Relaxed structures: WMoSi4

In WMoSi4, a fraction x of the Mo atoms was replaced by V. Every composition used one cell of 12 atoms with 2 of these sites, and the atoms and the lattice relaxed.

WMoSi4 (P-1), relaxed in PBEsol (VASP):
{"group": "P-1", "cell": {"a": 3.199, "b": 4.517, "c": 6.393, "alpha": 100.1, "beta": 104.48, "gamma": 110.73}, "sites": [["Mo", "1h", 0.5, 0.5, 0.5], ["Si", "2i", 0.1668, 0.5016, 0.8321], ["Si", "2i", 0.3321, 0.9972, 0.6669], ["W", "1a", 0, 0, 0]]}

WVSi4 (P-1), relaxed in PBEsol (VASP):
{"group": "P-1", "cell": {"a": 3.17, "b": 4.49, "c": 6.299, "alpha": 110.51, "beta": 90.01, "gamma": 110.66}, "sites": [["Si", "2i", 0.3344, 0.6686, 0.6609], ["Si", "2i", 0.3358, 0.6716, 0.1745], ["V", "1b", 0, 0, 0.5], ["W", "1a", 0, 0, 0]]}
